Relaxed structures: Al3PAs2

Biaxial strain was applied to Al3PAs2 in the (001) plane. Positive strain is tensile. The atoms and the rest of the lattice relaxed, so that the only stress is the imposed one.

Al3PAs2 (I-4m2), relaxed in SG4 (VASP):
{"group": "I-4m2", "cell": {"a": 3.959, "c": 16.752}, "sites": [["Al", "2a", 0, 0, 0], ["Al", "4e", 0, 0, 0.3292], ["As", "4f", 0, 0.5, 0.0854], ["P", "2d", 0, 0.5, 0.75]]}

Al3PAs2 (I-4m2), relaxed in PBEsol+D3 (GPAW):
{"group": "I-4m2", "cell": {"a": 3.953, "c": 16.73}, "sites": [["Al", "2a", 0, 0, 0], ["Al", "4e", 0, 0, 0.3293], ["As", "4f", 0, 0.5, 0.0854], ["P", "2d", 0, 0.5, 0.75]]}

Al3PAs2 (I-4m2), relaxed in TPSS (VASP):
{"group": "I-4m2", "cell": {"a": 3.986, "c": 16.883}, "sites": [["Al", "2a", 0, 0, 0], ["Al", "4e", 0, 0, 0.3293], ["As", "4f", 0, 0.5, 0.0854], ["P", "2d", 0, 0.5, 0.75]]}

Al3PAs2 (I-4m2), -2% biaxial strain in the (001) plane, relaxed in r2SCAN (VASP):
{"group": "I-4m2", "cell": {"a": 3.887, "c": 17.123}, "sites": [["Al", "2a", 0, 0, 0], ["Al", "4e", 0, 0, 0.3297], ["As", "4f", 0, 0.5, 0.0852], ["P", "2d", 0, 0.5, 0.75]]}

Al3PAs2 (I-4m2), -2% biaxial strain in the (001) plane, relaxed in PBEsol (Quantum ESPRESSO):
{"group": "I-4m2", "cell": {"a": 3.889, "c": 17.131}, "sites": [["Al", "2a", 0, 0, 0], ["Al", "4e", 0, 0, 0.3294], ["As", "4f", 0, 0.5, 0.0853], ["P", "2d", 0, 0.5, 0.75]]}

Al3PAs2 (I-4m2), -2% biaxial strain in the (001) plane, relaxed in SG4 (VASP):
{"group": "I-4m2", "cell": {"a": 3.88, "c": 17.1}, "sites": [["Al", "2a", 0, 0, 0], ["Al", "4e", 0, 0, 0.3293], ["As", "4f", 0, 0.5, 0.0853], ["P", "2d", 0, 0.5, 0.75]]}

Al3PAs2 (I-4m2), -2% biaxial strain in the (001) plane, relaxed in PBEsol+D3 (GPAW):
{"group": "I-4m2", "cell": {"a": 3.874, "c": 17.078}, "sites": [["Al", "2a", 0, 0, 0], ["Al", "4e", 0, 0, 0.3295], ["As", "4f", 0, 0.5, 0.0853], ["P", "2d", 0, 0.5, 0.75]]}

Al3PAs2 (I-4m2), -2% biaxial strain in the (001) plane, relaxed in TPSS (VASP):
{"group": "I-4m2", "cell": {"a": 3.906, "c": 17.207}, "sites": [["Al", "2a", 0, 0, 0], ["Al", "4e", 0, 0, 0.3294], ["As", "4f", 0, 0.5, 0.0853], ["P", "2d", 0, 0.5, 0.75]]}

Al3PAs2 (I-4m2), -1% biaxial strain in the (001) plane, relaxed in r2SCAN (VASP):
{"group": "I-4m2", "cell": {"a": 3.927, "c": 16.966}, "sites": [["Al", "2a", 0, 0, 0], ["Al", "4e", 0, 0, 0.3296], ["As", "4f", 0, 0.5, 0.0852], ["P", "2d", 0, 0.5, 0.75]]}

Al3PAs2 (I-4m2), -1% biaxial strain in the (001) plane, relaxed in PBEsol (Quantum ESPRESSO):
{"group": "I-4m2", "cell": {"a": 3.929, "c": 16.966}, "sites": [["Al", "2a", 0, 0, 0], ["Al", "4e", 0, 0, 0.3294], ["As", "4f", 0, 0.5, 0.0853], ["P", "2d", 0, 0.5, 0.75]]}

Al3PAs2 (I-4m2), -1% biaxial strain in the (001) plane, relaxed in SG4 (VASP):
{"group": "I-4m2", "cell": {"a": 3.919, "c": 16.929}, "sites": [["Al", "2a", 0, 0, 0], ["Al", "4e", 0, 0, 0.3293], ["As", "4f", 0, 0.5, 0.0854], ["P", "2d", 0, 0.5, 0.75]]}

Al3PAs2 (I-4m2), -1% biaxial strain in the (001) plane, relaxed in PBEsol+D3 (GPAW):
{"group": "I-4m2", "cell": {"a": 3.914, "c": 16.906}, "sites": [["Al", "2a", 0, 0, 0], ["Al", "4e", 0, 0, 0.3294], ["As", "4f", 0, 0.5, 0.0853], ["P", "2d", 0, 0.5, 0.75]]}

Al3PAs2 (I-4m2), -1% biaxial strain in the (001) plane, relaxed in TPSS (VASP):
{"group": "I-4m2", "cell": {"a": 3.946, "c": 17.047}, "sites": [["Al", "2a", 0, 0, 0], ["Al", "4e", 0, 0, 0.3294], ["As", "4f", 0, 0.5, 0.0853], ["P", "2d", 0, 0.5, 0.75]]}

Al3PAs2 (I-4m2), +1% biaxial strain in the (001) plane, relaxed in r2SCAN (VASP):
{"group": "I-4m2", "cell": {"a": 4.006, "c": 16.642}, "sites": [["Al", "2a", 0, 0, 0], ["Al", "4e", 0, 0, 0.3295], ["As", "4f", 0, 0.5, 0.0853], ["P", "2d", 0, 0.5, 0.75]]}

Al3PAs2 (I-4m2), +1% biaxial strain in the (001) plane, relaxed in PBEsol (Quantum ESPRESSO):
{"group": "I-4m2", "cell": {"a": 4.008, "c": 16.623}, "sites": [["Al", "2a", 0, 0, 0], ["Al", "4e", 0, 0, 0.3292], ["As", "4f", 0, 0.5, 0.0854], ["P", "2d", 0, 0.5, 0.75]]}

Al3PAs2 (I-4m2), +1% biaxial strain in the (001) plane, relaxed in SG4 (VASP):
{"group": "I-4m2", "cell": {"a": 3.999, "c": 16.571}, "sites": [["Al", "2a", 0, 0, 0], ["Al", "4e", 0, 0, 0.3291], ["As", "4f", 0, 0.5, 0.0855], ["P", "2d", 0, 0.5, 0.75]]}

Al3PAs2 (I-4m2), +1% biaxial strain in the (001) plane, relaxed in PBEsol+D3 (GPAW):
{"group": "I-4m2", "cell": {"a": 3.993, "c": 16.548}, "sites": [["Al", "2a", 0, 0, 0], ["Al", "4e", 0, 0, 0.3292], ["As", "4f", 0, 0.5, 0.0855], ["P", "2d", 0, 0.5, 0.75]]}

Al3PAs2 (I-4m2), +1% biaxial strain in the (001) plane, relaxed in TPSS (VASP):
{"group": "I-4m2", "cell": {"a": 4.026, "c": 16.715}, "sites": [["Al", "2a", 0, 0, 0], ["Al", "4e", 0, 0, 0.3293], ["As", "4f", 0, 0.5, 0.0854], ["P", "2d", 0, 0.5, 0.75]]}

Al3PAs2 (I-4m2), +2% biaxial strain in the (001) plane, relaxed in r2SCAN (VASP):
{"group": "I-4m2", "cell": {"a": 4.046, "c": 16.474}, "sites": [["Al", "2a", 0, 0, 0], ["Al", "4e", 0, 0, 0.3294], ["As", "4f", 0, 0.5, 0.0853], ["P", "2d", 0, 0.5, 0.75]]}

Al3PAs2 (I-4m2), +2% biaxial strain in the (001) plane, relaxed in PBEsol (Quantum ESPRESSO):
{"group": "I-4m2", "cell": {"a": 4.048, "c": 16.444}, "sites": [["Al", "2a", 0, 0, 0], ["Al", "4e", 0, 0, 0.3292], ["As", "4f", 0, 0.5, 0.0855], ["P", "2d", 0, 0.5, 0.75]]}

Al3PAs2 (I-4m2), +2% biaxial strain in the (001) plane, relaxed in SG4 (VASP):
{"group": "I-4m2", "cell": {"a": 4.038, "c": 16.383}, "sites": [["Al", "2a", 0, 0, 0], ["Al", "4e", 0, 0, 0.329], ["As", "4f", 0, 0.5, 0.0856], ["P", "2d", 0, 0.5, 0.75]]}

Al3PAs2 (I-4m2), +2% biaxial strain in the (001) plane, relaxed in PBEsol+D3 (GPAW):
{"group": "I-4m2", "cell": {"a": 4.033, "c": 16.361}, "sites": [["Al", "2a", 0, 0, 0], ["Al", "4e", 0, 0, 0.3292], ["As", "4f", 0, 0.5, 0.0855], ["P", "2d", 0, 0.5, 0.75]]}

Al3PAs2 (I-4m2), +2% biaxial strain in the (001) plane, relaxed in TPSS (VASP):
{"group": "I-4m2", "cell": {"a": 4.065, "c": 16.542}, "sites": [["Al", "2a", 0, 0, 0], ["Al", "4e", 0, 0, 0.3292], ["As", "4f", 0, 0.5, 0.0855], ["P", "2d", 0, 0.5, 0.75]]}

Al3PAs2 (I-4m2), +2% biaxial strain in the (001) plane, other dimensions held, relaxed in r2SCAN (VASP):
{"group": "I-4m2", "cell": {"a": 4.046, "c": 16.805}, "sites": [["Al", "2a", 0, 0, 0], ["Al", "4e", 0, 0, 0.3295], ["As", "4f", 0, 0.5, 0.0853], ["P", "2d", 0, 0.5, 0.75]]}

Al3PAs2 (I-4m2), +2% biaxial strain in the (001) plane, other dimensions held, relaxed in PBEsol (Quantum ESPRESSO):
{"group": "I-4m2", "cell": {"a": 4.048, "c": 16.796}, "sites": [["Al", "2a", 0, 0, 0], ["Al", "4e", 0, 0, 0.3293], ["As", "4f", 0, 0.5, 0.0854], ["P", "2d", 0, 0.5, 0.75]]}

Al3PAs2 (I-4m2), +2% biaxial strain in the (001) plane, other dimensions held, relaxed in SG4 (VASP):
{"group": "I-4m2", "cell": {"a": 4.038, "c": 16.752}, "sites": [["Al", "2a", 0, 0, 0], ["Al", "4e", 0, 0, 0.3292], ["As", "4f", 0, 0.5, 0.0855], ["P", "2d", 0, 0.5, 0.75]]}

Al3PAs2 (I-4m2), +2% biaxial strain in the (001) plane, other dimensions held, relaxed in PBEsol+D3 (GPAW):
{"group": "I-4m2", "cell": {"a": 4.033, "c": 16.73}, "sites": [["Al", "2a", 0, 0, 0], ["Al", "4e", 0, 0, 0.3293], ["As", "4f", 0, 0.5, 0.0854], ["P", "2d", 0, 0.5, 0.75]]}

Al3PAs2 (I-4m2), +2% biaxial strain in the (001) plane, other dimensions held, relaxed in TPSS (VASP):
{"group": "I-4m2", "cell": {"a": 4.065, "c": 16.883}, "sites": [["Al", "2a", 0, 0, 0], ["Al", "4e", 0, 0, 0.3293], ["As", "4f", 0, 0.5, 0.0854], ["P", "2d", 0, 0.5, 0.75]]}
